Relaxed structures: NaSrZrBiO6

In NaSrZrBiO6, every Zr atom was replaced by Ti, Sn or Hf. Each began in the structure of NaSrZrBiO6, and the atoms and the lattice relaxed within its symmetry.

NaSrZrBiO6 (F-43m), unstable to distortion according to a learned potential, relaxed in r2SCAN (VASP):
{"group": "F-43m", "cell": {"a": 8.266}, "sites": [["Bi", "4c", 0.25, 0.25, 0.25], ["Na", "4a", 0, 0, 0], ["O", "24g", 0.0003, 0.25, 0.75], ["Sr", "4b", 0, 0, 0.5], ["Zr", "4d", 0.25, 0.25, 0.75]]}

NaSrZrBiO6 (F-43m), unstable to distortion according to a learned potential, relaxed in PBEsol (VASP):
{"group": "F-43m", "cell": {"a": 8.254}, "sites": [["Bi", "4c", 0.25, 0.25, 0.25], ["Na", "4a", 0, 0, 0], ["O", "24g", 0.001, 0.25, 0.75], ["Sr", "4b", 0, 0, 0.5], ["Zr", "4d", 0.25, 0.25, 0.75]]}

NaSrZrBiO6 (F-43m), unstable to distortion according to a learned potential, relaxed in AM05 (ABINIT):
{"group": "F-43m", "cell": {"a": 8.269}, "sites": [["Bi", "4c", 0.25, 0.25, 0.25], ["Na", "4a", 0, 0, 0], ["O", "24g", 0.0014, 0.25, 0.75], ["Sr", "4b", 0, 0, 0.5], ["Zr", "4d", 0.25, 0.25, 0.75]]}

NaSrZrBiO6 (F-43m), unstable to distortion according to a learned potential, relaxed in MS0 (VASP):
{"group": "F-43m", "cell": {"a": 8.286}, "sites": [["Bi", "4c", 0.25, 0.25, 0.25], ["Na", "4a", 0, 0, 0], ["O", "24g", 0.0009, 0.25, 0.75], ["Sr", "4b", 0, 0, 0.5], ["Zr", "4d", 0.25, 0.25, 0.75]]}

NaSrZrBiO6 (F-43m), unstable to distortion according to a learned potential, relaxed in WC (SIESTA):
{"group": "F-43m", "cell": {"a": 8.312}, "sites": [["Bi", "4c", 0.25, 0.25, 0.25], ["Na", "4a", 0, 0, 0], ["O", "24g", 0.0027, 0.25, 0.75], ["Sr", "4b", 0, 0, 0.5], ["Zr", "4d", 0.25, 0.25, 0.75]]}

NaSrTiBiO6 (F-43m), unstable to distortion according to a learned potential, relaxed in r2SCAN (VASP):
{"group": "F-43m", "cell": {"a": 8.024}, "sites": [["Bi", "4c", 0.25, 0.25, 0.25], ["Na", "4a", 0, 0, 0], ["O", "24g", 0.0075, 0.25, 0.75], ["Sr", "4b", 0, 0, 0.5], ["Ti", "4d", 0.25, 0.25, 0.75]]}

NaSrTiBiO6 (F-43m), unstable to distortion according to a learned potential, relaxed in PBEsol (VASP):
{"group": "F-43m", "cell": {"a": 8.015}, "sites": [["Bi", "4c", 0.25, 0.25, 0.25], ["Na", "4a", 0, 0, 0], ["O", "24g", 0.0082, 0.25, 0.75], ["Sr", "4b", 0, 0, 0.5], ["Ti", "4d", 0.25, 0.25, 0.75]]}

NaSrTiBiO6 (F-43m), unstable to distortion according to a learned potential, relaxed in MS0 (VASP):
{"group": "F-43m", "cell": {"a": 8.051}, "sites": [["Bi", "4c", 0.25, 0.25, 0.25], ["Na", "4a", 0, 0, 0], ["O", "24g", 0.0079, 0.25, 0.75], ["Sr", "4b", 0, 0, 0.5], ["Ti", "4d", 0.25, 0.25, 0.75]]}

NaSrTiBiO6 (F-43m), unstable to distortion according to a learned potential, relaxed in WC (SIESTA):
{"group": "F-43m", "cell": {"a": 8.075}, "sites": [["Bi", "4c", 0.25, 0.25, 0.25], ["Na", "4a", 0, 0, 0], ["O", "24g", 0.0101, 0.25, 0.75], ["Sr", "4b", 0, 0, 0.5], ["Ti", "4d", 0.25, 0.25, 0.75]]}

NaSrSnBiO6 (F-43m), unstable to distortion according to a learned potential, relaxed in r2SCAN (VASP):
{"group": "F-43m", "cell": {"a": 8.191}, "sites": [["Bi", "4c", 0.25, 0.25, 0.25], ["Na", "4a", 0, 0, 0], ["O", "24g", 0.0021, 0.25, 0.75], ["Sn", "4d", 0.25, 0.25, 0.75], ["Sr", "4b", 0, 0, 0.5]]}

NaSrSnBiO6 (F-43m), unstable to distortion according to a learned potential, relaxed in PBEsol (VASP):
{"group": "F-43m", "cell": {"a": 8.214}, "sites": [["Bi", "4c", 0.25, 0.25, 0.25], ["Na", "4a", 0, 0, 0], ["O", "24g", 0.0024, 0.25, 0.75], ["Sn", "4d", 0.25, 0.25, 0.75], ["Sr", "4b", 0, 0, 0.5]]}

NaSrSnBiO6 (F-43m), unstable to distortion according to a learned potential, relaxed in MS0 (VASP):
{"group": "F-43m", "cell": {"a": 8.217}, "sites": [["Bi", "4c", 0.25, 0.25, 0.25], ["Na", "4a", 0, 0, 0], ["O", "24g", 0.0026, 0.25, 0.75], ["Sn", "4d", 0.25, 0.25, 0.75], ["Sr", "4b", 0, 0, 0.5]]}

NaSrSnBiO6 (F-43m), unstable to distortion according to a learned potential, relaxed in WC (SIESTA):
{"group": "F-43m", "cell": {"a": 8.32}, "sites": [["Bi", "4c", 0.25, 0.25, 0.25], ["Na", "4a", 0, 0, 0], ["O", "24g", 0.0034, 0.25, 0.75], ["Sn", "4d", 0.25, 0.25, 0.75], ["Sr", "4b", 0, 0, 0.5]]}

NaSrHfBiO6 (F-43m), unstable to distortion according to a learned potential, relaxed in r2SCAN (VASP) (doubtful):
{"group": "F-43m", "cell": {"a": 8.218}, "sites": [["Bi", "4c", 0.25, 0.25, 0.25], ["Hf", "4d", 0.25, 0.25, 0.75], ["Na", "4a", 0, 0, 0], ["O", "24g", 0.0016, 0.25, 0.75], ["Sr", "4b", 0, 0, 0.5]]}

NaSrHfBiO6 (F-43m), unstable to distortion according to a learned potential, relaxed in AM05 (ABINIT):
{"group": "F-43m", "cell": {"a": 8.231}, "sites": [["Bi", "4c", 0.25, 0.25, 0.25], ["Hf", "4d", 0.25, 0.25, 0.75], ["Na", "4a", 0, 0, 0], ["O", "24g", 0.0023, 0.25, 0.75], ["Sr", "4b", 0, 0, 0.5]]}

NaSrHfBiO6 (F-43m), unstable to distortion according to a learned potential, relaxed in MS0 (VASP):
{"group": "F-43m", "cell": {"a": 8.233}, "sites": [["Bi", "4c", 0.25, 0.25, 0.25], ["Hf", "4d", 0.25, 0.25, 0.75], ["Na", "4a", 0, 0, 0], ["O", "24g", 0.0023, 0.25, 0.75], ["Sr", "4b", 0, 0, 0.5]]}

NaSrHfBiO6 (F-43m), unstable to distortion according to a learned potential, relaxed in WC (SIESTA):
{"group": "F-43m", "cell": {"a": 8.277}, "sites": [["Bi", "4c", 0.25, 0.25, 0.25], ["Hf", "4d", 0.25, 0.25, 0.75], ["Na", "4a", 0, 0, 0], ["O", "24g", 0.0036, 0.25, 0.75], ["Sr", "4b", 0, 0, 0.5]]}

NaSrTiBiO6 (F-43m), held on the lattice of NaSrZrBiO6, relaxed in r2SCAN (VASP):
{"group": "F-43m", "cell": {"a": 8.266}, "sites": [["Bi", "4c", 0.25, 0.25, 0.25], ["Na", "4a", 0, 0, 0], ["O", "24g", 0.0077, 0.25, 0.75], ["Sr", "4b", 0, 0, 0.5], ["Ti", "4d", 0.25, 0.25, 0.75]]}

NaSrTiBiO6 (F-43m), held on the lattice of NaSrZrBiO6, relaxed in PBEsol (VASP):
{"group": "F-43m", "cell": {"a": 8.254}, "sites": [["Bi", "4c", 0.25, 0.25, 0.25], ["Na", "4a", 0, 0, 0], ["O", "24g", 0.0085, 0.25, 0.75], ["Sr", "4b", 0, 0, 0.5], ["Ti", "4d", 0.25, 0.25, 0.75]]}

NaSrTiBiO6 (F-43m), held on the lattice of NaSrZrBiO6, relaxed in MS0 (VASP):
{"group": "F-43m", "cell": {"a": 8.286}, "sites": [["Bi", "4c", 0.25, 0.25, 0.25], ["Na", "4a", 0, 0, 0], ["O", "24g", 0.0082, 0.25, 0.75], ["Sr", "4b", 0, 0, 0.5], ["Ti", "4d", 0.25, 0.25, 0.75]]}

NaSrTiBiO6 (F-43m), held on the lattice of NaSrZrBiO6, relaxed in WC (SIESTA):
{"group": "F-43m", "cell": {"a": 8.312}, "sites": [["Bi", "4c", 0.25, 0.25, 0.25], ["Na", "4a", 0, 0, 0], ["O", "24g", 0.0109, 0.25, 0.75], ["Sr", "4b", 0, 0, 0.5], ["Ti", "4d", 0.25, 0.25, 0.75]]}
